Crystal record: FeCo3Ni12 (P4/mmm)

The starting structure is a calculated one from the Alexandria database (agm005897186).

We optimised the atoms and lattice with plane-wave r2SCAN in our DFT code, keeping the symmetry. We then ran optPBE-vdW (VASP) on the result. For comparison we relaxed it with PBEsol (our DFT code) and the machine-learned potential PET-OMat-S.

Computing times, on virtual CPUs of a shared AMD EPYC server
Method | k-points | One run
r2SCAN (our DFT code) | 10×10×3 | 84 s on 4 CPUs
PBEsol (our DFT code) | 10×10×3 | 79 s on 2 CPUs
optPBE-vdW (VASP) | 10×10×3 | not given
PET-OMat-S | n/a | under 1 s on 1 CPU
One run is the wall time to compute the 16-atom cell from scratch, at fixed geometry with those k-points, plus any analysis of its bands, orbitals and charges, which differs between methods.

r2SCAN tends to overstate a metal's moments. optPBE-vdW is a nonlocal van der Waals functional whose exchange was fitted to molecular dimers. The density of states is a broadened average over interpolated bands, and can be 20% or more from the value at the Fermi level itself. The spins were started parallel, and another order may lie lower.

The crystal is tetragonal (P4/mmm). Its primitive cell in fractional coordinates:
a, b, c = 3.482, 3.482, 14.101 Å; α, β, γ = 90°, 90°, 90°
Fe 0 0 0
Co 0 0 0.5
Co 0 0 0.2516
Co 0 0 0.7484
Ni 0.5 0.5 0
Ni 0.5 0.5 0.5
Ni 0.5 0.5 0.2502
Ni 0.5 0.5 0.7498
Ni 0 0.5 0.1254
Ni 0 0.5 0.8746
Ni 0.5 0 0.1254
Ni 0.5 0 0.8746
Ni 0 0.5 0.3754
Ni 0 0.5 0.6246
Ni 0.5 0 0.3754
Ni 0.5 0 0.6246

At 0 K, PBEsol finds no imaginary vibration at the zone centre.

Method | Formation energy (eV/atom) | Bulk modulus (GPa) | Density of states within 0.4 eV of E_F (states/eV per atom) | Shear modulus (GPa)
r2SCAN | −0.026 | n/a | 0.97 | n/a
PBEsol | −0.007 | 230 | 1.26 | 112
PET-OMat-S | −0.011 | 181 | n/a | 94
optPBE-vdW | n/a | n/a | 1.31 | n/a